Relaxed structures: Rb4OBr2

Films of Rb4OBr2 with (100) faces were cut to different thicknesses. Each has the bulk's composition, and bare surfaces. The in-plane lattice was held at the bulk's, and all atoms relaxed.

The (100) surface of Rb4OBr2 (I4/mmm), 5.4 Å film, relaxed in HSE06 (VASP):
14
Lattice="17.3761 0 0 0 5.4798 0 0 0 15.7017" pbc="T T F"
Rb 0 0 6.238
Rb 8.688 0 6.503
Br 2.5 2.74 6.723
Br 14.876 2.74 6.723
Rb 6.033 2.74 6.866
O 8.688 2.74 6.873
Rb 11.343 2.74 6.866
O 0 0 8.828
Rb 2.655 0 8.835
Rb 14.721 0 8.835
Br 6.188 0 8.979
Br 11.188 0 8.979
Rb 0 2.74 9.198
Rb 8.688 2.74 9.464

The (100) surface of Rb4OBr2 (I4/mmm), 5.4 Å film, relaxed in PBEsol (Quantum ESPRESSO):
14
Lattice="17.0656 0 0 0 5.4033 0 0 0 15.7017" pbc="T T F"
Rb 0 0 6.26
Rb 8.533 0 6.492
Br 2.422 2.702 6.769
Br 14.644 2.702 6.769
Rb 5.904 2.702 6.882
O 8.533 2.702 6.886
Rb 11.162 2.702 6.882
O 0 0 8.815
Rb 2.629 0 8.82
Rb 14.437 0 8.82
Br 6.111 0 8.933
Br 10.954 0 8.933
Rb 0 2.702 9.21
Rb 8.533 2.702 9.442

The (100) surface of Rb4OBr2 (I4/mmm), 5.4 Å film, relaxed in r2SCAN (VASP):
14
Lattice="17.3005 0 0 0 5.4444 0 0 0 15.7017" pbc="T T F"
Rb 0 0 6.255
Rb 8.65 0 6.456
Br 2.463 2.722 6.74
Br 14.838 2.722 6.74
Rb 5.99 2.722 6.852
O 8.65 2.722 6.85
Rb 11.31 2.722 6.852
Rb 2.66 0 8.85
Rb 14.64 0 8.85
O 0 0 8.851
Br 6.188 0 8.961
Br 11.113 0 8.961
Rb 0 2.722 9.245
Rb 8.65 2.722 9.447

The (100) surface of Rb4OBr2 (I4/mmm), 10.8 Å film, relaxed in HSE06 (VASP):
28
Lattice="17.3761 0 0 0 5.4798 0 0 0 21.105" pbc="T T F"
Rb 8.688 0 6.264
Rb 0 0 6.379
O 8.688 2.74 6.581
Br 2.543 2.74 6.756
Rb 6.044 2.74 6.761
Rb 11.332 2.74 6.761
Br 14.833 2.74 6.756
O 0 0 9.003
Rb 2.702 0 9.014
Rb 14.674 0 9.014
Br 6.264 0 9.077
Br 11.112 0 9.077
Rb 0 2.74 9.187
Rb 8.688 2.74 9.312
Rb 0 0 11.793
Rb 8.688 0 11.918
Br 2.424 2.74 12.028
Br 14.952 2.74 12.028
Rb 5.986 2.74 12.091
O 8.688 2.74 12.102
Rb 11.39 2.74 12.091
Rb 2.644 0 14.344
Br 6.145 0 14.349
Br 11.231 0 14.349
Rb 14.732 0 14.344
O 0 0 14.524
Rb 8.688 2.74 14.726
Rb 0 2.74 14.841

The (100) surface of Rb4OBr2 (I4/mmm), 10.8 Å film, relaxed in PBEsol (Quantum ESPRESSO):
28
Lattice="17.0656 0 0 0 5.4033 0 0 0 21.105" pbc="T T F"
Rb 8.533 0 6.286
Rb 0 0 6.449
O 8.533 2.702 6.624
Rb 5.912 2.702 6.829
Rb 11.153 2.702 6.829
Br 2.471 2.702 6.863
Br 14.595 2.702 6.863
O 0 0 9.037
Rb 2.668 0 9.053
Br 6.181 0 9.071
Br 10.884 0 9.071
Rb 14.398 0 9.053
Rb 0 2.702 9.262
Rb 8.533 2.702 9.308
Rb 0 0 11.797
Rb 8.533 0 11.843
Br 2.352 2.702 12.034
Br 14.714 2.702 12.034
Rb 5.865 2.702 12.052
O 8.533 2.702 12.068
Rb 11.2 2.702 12.052
Br 6.062 0 14.242
Br 11.003 0 14.242
Rb 2.621 0 14.276
Rb 14.445 0 14.276
O 0 0 14.481
Rb 8.533 2.702 14.656
Rb 0 2.702 14.819

The (100) surface of Rb4OBr2 (I4/mmm), 10.8 Å film, relaxed in r2SCAN (VASP):
28
Lattice="17.3005 0 0 0 5.4444 0 0 0 21.105" pbc="T T F"
Rb 8.65 0 6.239
Rb 0 0 6.403
O 8.65 2.722 6.591
Br 2.517 2.722 6.812
Rb 5.997 2.722 6.811
Rb 11.304 2.722 6.811
Br 14.783 2.722 6.812
O 0 0 9.024
Rb 2.696 0 9.069
Br 6.254 0 9.107
Br 11.047 0 9.107
Rb 14.604 0 9.069
Rb 0 2.722 9.23
Rb 8.65 2.722 9.31
Rb 0 0 11.795
Rb 8.65 0 11.875
Br 2.397 2.722 11.998
Rb 5.954 2.722 12.036
Rb 11.346 2.722 12.036
Br 14.904 2.722 11.998
O 8.65 2.722 12.08
Rb 2.654 0 14.294
Br 6.133 0 14.293
Br 11.168 0 14.293
Rb 14.647 0 14.294
O 0 0 14.514
Rb 8.65 2.722 14.702
Rb 0 2.722 14.866

The (100) surface of Rb4OBr2 (I4/mmm), 13.5 Å film, relaxed in HSE06 (VASP):
35
Lattice="17.3761 0 0 0 5.4798 0 0 0 23.8066" pbc="T T F"
Rb 8.688 0 6.101
Rb 0 0 6.459
O 8.688 2.74 6.456
Rb 6.024 2.74 6.721
Rb 11.352 2.74 6.721
Br 2.553 2.74 6.788
Br 14.823 2.74 6.788
O 0 0 9.088
Rb 2.686 0 9.122
Br 6.279 0 9.102
Br 11.097 0 9.102
Rb 14.69 0 9.122
Rb 0 2.74 9.227
Rb 8.688 2.74 9.181
Rb 0 0 11.903
Rb 8.688 0 11.903
Br 2.495 2.74 11.903
Rb 5.99 2.74 11.903
O 8.688 2.74 11.903
Rb 11.386 2.74 11.903
Br 14.881 2.74 11.903
Rb 0 2.74 14.58
Rb 8.688 2.74 14.625
O 0 0 14.719
Rb 2.686 0 14.685
Br 6.279 0 14.704
Br 11.097 0 14.704
Rb 14.69 0 14.685
Br 2.553 2.74 17.018
Br 14.823 2.74 17.018
Rb 6.024 2.74 17.085
Rb 11.352 2.74 17.085
Rb 0 0 17.348
O 8.688 2.74 17.35
Rb 8.688 0 17.705

The (100) surface of Rb4OBr2 (I4/mmm), 13.5 Å film, relaxed in PBEsol (Quantum ESPRESSO):
35
Lattice="17.0656 0 0 0 5.4033 0 0 0 23.8066" pbc="T T F"
Rb 8.533 0 6.169
Rb 0 0 6.535
O 8.533 2.702 6.534
Rb 5.896 2.702 6.823
Rb 11.17 2.702 6.823
Br 2.487 2.702 6.91
Br 14.579 2.702 6.91
O 0 0 9.13
Br 6.193 0 9.144
Br 10.872 0 9.144
Rb 2.653 0 9.173
Rb 14.413 0 9.173
Rb 8.533 2.702 9.214
Rb 0 2.702 9.297
Rb 0 0 11.903
Rb 8.533 0 11.903
Br 2.428 2.702 11.903
Rb 5.868 2.702 11.903
O 8.533 2.702 11.903
Rb 11.198 2.702 11.903
Br 14.637 2.702 11.903
Rb 0 2.702 14.51
Rb 2.653 0 14.633
Rb 14.413 0 14.633
Rb 8.533 2.702 14.592
O 0 0 14.677
Br 6.193 0 14.662
Br 10.872 0 14.662
Br 2.487 2.702 16.897
Br 14.579 2.702 16.897
Rb 5.896 2.702 16.983
Rb 11.17 2.702 16.983
Rb 0 0 17.271
O 8.533 2.702 17.272
Rb 8.533 0 17.638

The (100) surface of Rb4OBr2 (I4/mmm), 13.5 Å film, relaxed in r2SCAN (VASP):
35
Lattice="17.3005 0 0 0 5.4444 0 0 0 23.8066" pbc="T T F"
Rb 8.65 0 6.097
Rb 0 0 6.484
O 8.65 2.722 6.479
Rb 5.982 2.722 6.779
Rb 11.318 2.722 6.779
Br 2.527 2.722 6.855
Br 14.773 2.722 6.855
O 0 0 9.113
Br 6.265 0 9.136
Br 11.036 0 9.136
Rb 2.684 0 9.166
Rb 14.616 0 9.166
Rb 8.65 2.722 9.191
Rb 0 2.722 9.275
Rb 0 0 11.903
Rb 8.65 0 11.903
Br 2.471 2.722 11.903
Rb 5.956 2.722 11.903
O 8.65 2.722 11.903
Rb 11.344 2.722 11.903
Br 14.829 2.722 11.903
Rb 0 2.722 14.532
Rb 2.684 0 14.64
Rb 14.616 0 14.64
Rb 8.65 2.722 14.616
O 0 0 14.694
Br 6.265 0 14.671
Br 11.036 0 14.671
Br 2.527 2.722 16.952
Rb 5.982 2.722 17.028
Rb 11.318 2.722 17.028
Br 14.773 2.722 16.952
Rb 0 0 17.323
O 8.65 2.722 17.327
Rb 8.65 0 17.71
